Relaxed structures: AlB7N8

A uniaxial stress strained AlB7N8 along [001]. Positive strain is tensile. Indices refer to the conventional cell of the ordered crystal (Cmm2). On the hexagonal axes of the simpler crystal in which B and Al aren't told apart, [001] is of the type <10-10>. The atoms and the rest of the lattice relaxed, so that the only stress is the imposed one.

AlB7N8 (Cmm2), -1% uniaxial strain along [001], relaxed in PBE+D3(BJ) (VASP):
{"group": "Cmm2", "cell": {"a": 5.204, "b": 12.941, "c": 4.434}, "sites": [["Al", "2b", 0, 0.5, 0.4954], ["B", "2a", 0, 0, 0.4859], ["B", "4c", 0.25, 0.25, 0.3399], ["B", "4d", 0.2388, 0, 0.9928], ["B", "4e", 0, 0.2499, 0.8409], ["N", "2a", 0, 0, 0.8134], ["N", "2b", 0, 0.5, 0.8783], ["N", "4c", 0.25, 0.25, 0.6744], ["N", "4d", 0.2188, 0, 0.3076], ["N", "4e", 0, 0.2508, 0.1746]]}

AlB7N8 (Cmm2), -2% uniaxial strain along [001], relaxed in PBE+D3(BJ) (VASP):
{"group": "Cmm2", "cell": {"a": 5.222, "b": 12.931, "c": 4.389}, "sites": [["Al", "2b", 0, 0.5, 0.487], ["B", "2a", 0, 0, 0.4804], ["B", "4c", 0.25, 0.25, 0.3455], ["B", "4d", 0.2389, 0, 0.9862], ["B", "4e", 0, 0.25, 0.8464], ["N", "2a", 0, 0, 0.8084], ["N", "2b", 0, 0.5, 0.8729], ["N", "4c", 0.25, 0.25, 0.6806], ["N", "4d", 0.2182, 0, 0.3027], ["N", "4e", 0, 0.251, 0.1809]]}

AlB7N8 (Cmm2), -3% uniaxial strain along [001], relaxed in PBE+D3(BJ) (VASP):
{"group": "Cmm2", "cell": {"a": 5.241, "b": 12.909, "c": 4.344}, "sites": [["Al", "2b", 0, 0.5, 0.4776], ["B", "2a", 0, 0, 0.474], ["B", "4c", 0.25, 0.25, 0.3519], ["B", "4d", 0.239, 0, 0.9787], ["B", "4e", 0, 0.2502, 0.8526], ["N", "2a", 0, 0, 0.8026], ["N", "2b", 0, 0.5, 0.8666], ["N", "4c", 0.25, 0.25, 0.6879], ["N", "4d", 0.2177, 0, 0.2971], ["N", "4e", 0, 0.2512, 0.1882]]}

AlB7N8 (Cmm2), -3% uniaxial strain along [001], other dimensions held, relaxed in PBE+D3(BJ) (VASP):
{"group": "Cmm2", "cell": {"a": 5.187, "b": 12.942, "c": 4.344}, "sites": [["Al", "2b", 0, 0.5, 0.4837], ["B", "2a", 0, 0, 0.4783], ["B", "4c", 0.25, 0.25, 0.348], ["B", "4d", 0.2389, 0, 0.9829], ["B", "4e", 0, 0.2501, 0.8488], ["N", "2a", 0, 0, 0.8061], ["N", "2b", 0, 0.5, 0.8706], ["N", "4c", 0.25, 0.25, 0.6836], ["N", "4d", 0.218, 0, 0.3003], ["N", "4e", 0, 0.2511, 0.1838]]}
